Relaxed structures: BaIrNiSi2

In BaIrNiSi2, one Ir atom in 5 was replaced by Mn, Ru or Ag. All runs used one cell of 25 atoms, in which the atoms and the lattice relaxed.

BaIrNiSi2 (I-4m2), relaxed in r2SCAN:
{"group": "I-4m2", "cell": {"a": 3.964, "c": 12.844}, "sites": [["Ba", "2a", 0, 0, 0], ["Ir", "2d", 0, 0.5, 0.75], ["Ni", "2c", 0, 0.5, 0.25], ["Si", "4e", 0, 0, 0.3449]]}

BaIrNiSi2 (I-4m2), relaxed in PBEsol:
{"group": "I-4m2", "cell": {"a": 3.977, "c": 12.187}, "sites": [["Ba", "2a", 0, 0, 0], ["Ir", "2d", 0, 0.5, 0.75], ["Ni", "2c", 0, 0.5, 0.25], ["Si", "4e", 0, 0, 0.3492]]}

Mn substituting for Ir in BaIrNiSi2 (I-4m2), 1 in 5, relaxed in r2SCAN:
{"group": "I-4", "cell": {"a": 8.823, "c": 12.814}, "sites": [["Ba", "2a", 0, 0, 0], ["Ba", "8g", 0.1003, 0.7015, 0.5006], ["Ir", "8g", 0.1034, 0.1998, 0.7511], ["Mn", "2c", 0, 0.5, 0.25], ["Ni", "2d", 0, 0.5, 0.75], ["Ni", "8g", 0.0996, 0.1995, 0.2494], ["Si", "4e", 0, 0, 0.3434], ["Si", "8g", 0.0967, 0.6919, 0.1561], ["Si", "8g", 0.0989, 0.7007, 0.8453]]}

Mn substituting for Ir in BaIrNiSi2 (I-4m2), 1 in 5, relaxed in PBEsol:
{"group": "I-4", "cell": {"a": 8.816, "c": 12.287}, "sites": [["Ba", "2a", 0, 0, 0], ["Ba", "8g", 0.1002, 0.2975, 0.5004], ["Ir", "8g", 0.1032, 0.8001, 0.7516], ["Mn", "2c", 0, 0.5, 0.25], ["Ni", "2d", 0, 0.5, 0.75], ["Ni", "8g", 0.1002, 0.8003, 0.2489], ["Si", "4e", 0, 0, 0.3469], ["Si", "8g", 0.0965, 0.308, 0.1523], ["Si", "8g", 0.0988, 0.3004, 0.8501]]}

Ru substituting for Ir in BaIrNiSi2 (I-4m2), 1 in 5, relaxed in r2SCAN:
{"group": "I-4", "cell": {"a": 8.841, "c": 12.882}, "sites": [["Ba", "2a", 0, 0, 0], ["Ba", "8g", 0.1, 0.7003, 0.5004], ["Ir", "8g", 0.1011, 0.1998, 0.7502], ["Ni", "2d", 0, 0.5, 0.75], ["Ni", "8g", 0.1004, 0.199, 0.25], ["Ru", "2c", 0, 0.5, 0.25], ["Si", "4e", 0, 0, 0.3448], ["Si", "8g", 0.0991, 0.6982, 0.1552], ["Si", "8g", 0.0993, 0.7, 0.8451]]}

Ru substituting for Ir in BaIrNiSi2 (I-4m2), 1 in 5, relaxed in PBEsol:
{"group": "I-4", "cell": {"a": 8.834, "c": 12.35}, "sites": [["Ba", "2a", 0, 0, 0], ["Ba", "8g", 0.1, 0.2995, 0.5003], ["Ir", "8g", 0.1009, 0.8001, 0.7504], ["Ni", "2d", 0, 0.5, 0.75], ["Ni", "8g", 0.1007, 0.8009, 0.2498], ["Ru", "2c", 0, 0.5, 0.25], ["Si", "4e", 0, 0, 0.3487], ["Si", "8g", 0.099, 0.3018, 0.1513], ["Si", "8g", 0.0994, 0.3004, 0.8495]]}

Ag substituting for Ir in BaIrNiSi2 (I-4m2), 1 in 5, relaxed in r2SCAN:
{"group": "I-4", "cell": {"a": 9.138, "c": 12.201}, "sites": [["Ag", "2c", 0, 0.5, 0.25], ["Ba", "2a", 0, 0, 0], ["Ba", "8g", 0.0991, 0.3019, 0.4979], ["Ir", "8g", 0.1009, 0.7987, 0.7478], ["Ni", "2d", 0, 0.5, 0.75], ["Ni", "8g", 0.0998, 0.8032, 0.2506], ["Si", "4e", 0, 0, 0.3438], ["Si", "8g", 0.0986, 0.2979, 0.8427], ["Si", "8g", 0.1046, 0.292, 0.1541]]}

Ag substituting for Ir in BaIrNiSi2 (I-4m2), 1 in 5, relaxed in PBEsol:
{"group": "I-4", "cell": {"a": 9.095, "c": 11.737}, "sites": [["Ag", "2c", 0, 0.5, 0.25], ["Ba", "2a", 0, 0, 0], ["Ba", "8g", 0.0989, 0.3018, 0.4984], ["Ir", "8g", 0.1014, 0.7988, 0.7479], ["Ni", "2d", 0, 0.5, 0.75], ["Ni", "8g", 0.0998, 0.8031, 0.2507], ["Si", "4e", 0, 0, 0.3489], ["Si", "8g", 0.0987, 0.2975, 0.8478], ["Si", "8g", 0.104, 0.2928, 0.1483]]}
